Relaxed structures: NbVN2

In NbVN2, every V atom was replaced by Cr, Mo or Ta. Each began in the structure of NbVN2, and the atoms and the lattice relaxed within its symmetry.

NbCrN2 (P-6m2), spin-polarized, relaxed in PBE (Quantum ESPRESSO):
{"group": "P-6m2", "cell": {"a": 2.861, "c": 5.457}, "sites": [["Cr", "1b", 0, 0, 0.5], ["N", "2h", "1/3", "2/3", 0.2671], ["Nb", "1a", 0, 0, 0]]}

NbCrN2 (P-6m2), held on the lattice of NbVN2, spin-polarized, relaxed in PBE (Quantum ESPRESSO):
{"group": "P-6m2", "cell": {"a": 2.866, "c": 5.534}, "sites": [["Cr", "1b", 0, 0, 0.5], ["N", "2h", "1/3", "2/3", 0.267], ["Nb", "1a", 0, 0, 0]]}
